TaFe2 (Fd-3m)

The starting structure is that of TaV2 (Fd-3m), with V replaced by Fe.

We optimised the atoms and lattice with plane-wave PBEsol in VASP, keeping the symmetry. We then ran r2SCAN (GPAW) on the result. For comparison we relaxed it with the machine-learned potential SevenNet-0.

Computing times, on virtual CPUs of a shared server
Method | k-points | One run
PBEsol (VASP) | 10×10×10 | not given
r2SCAN (GPAW) | 10×10×10 | 3.8 min on 4 CPUs
SevenNet-0 | n/a | under 1 s on 1 CPU
One run is the wall time to compute the 6-atom cell from scratch, at fixed geometry with those k-points, plus any analysis of its bands, orbitals and charges, which differs between methods.

The density of states is a broadened average over interpolated bands, and can be 20% or more from the value at the Fermi level itself. Bulk TaFe2 was computed with parallel spins. At its relaxed geometry under PBEsol, the lower of two antiparallel starts ends within 15 meV per magnetic atom, so the true order is left open.

Property | PBEsol | SevenNet-0 | r2SCAN
Formation energy (eV/atom) | −0.251 | −0.263 | n/a
Spin moment per atom (μB) | 0.77 | n/a | 1.26
Volume per atom (Å³) | 12.54 | 13.02 | n/a
Bulk modulus (GPa) | n/a | 158 | n/a
Density of states at E_F (states/eV per atom) | 1.34 | n/a | 1.02

It has no band gap in PBEsol, and the states at the Fermi level are mainly Fe d. The force field EAM disagrees on the bulk modulus, giving 224 GPa. Local-orbital LDA in the program GPAW disagrees on the spin moment per atom, giving 0.40 μB.

A sample of this composition has been made, with a cell that fits P63/mmc (quoted by Edström, 2016).

At 0 K, SevenNet-0 finds no imaginary vibration in a supercell of 48 atoms.

Cubic, Fd-3m (No. 227, origin choice 1), with a = 6.702 Å
Fe 16d (0.125, 0.125, 0.625)
Ta 8a (0, 0, 0)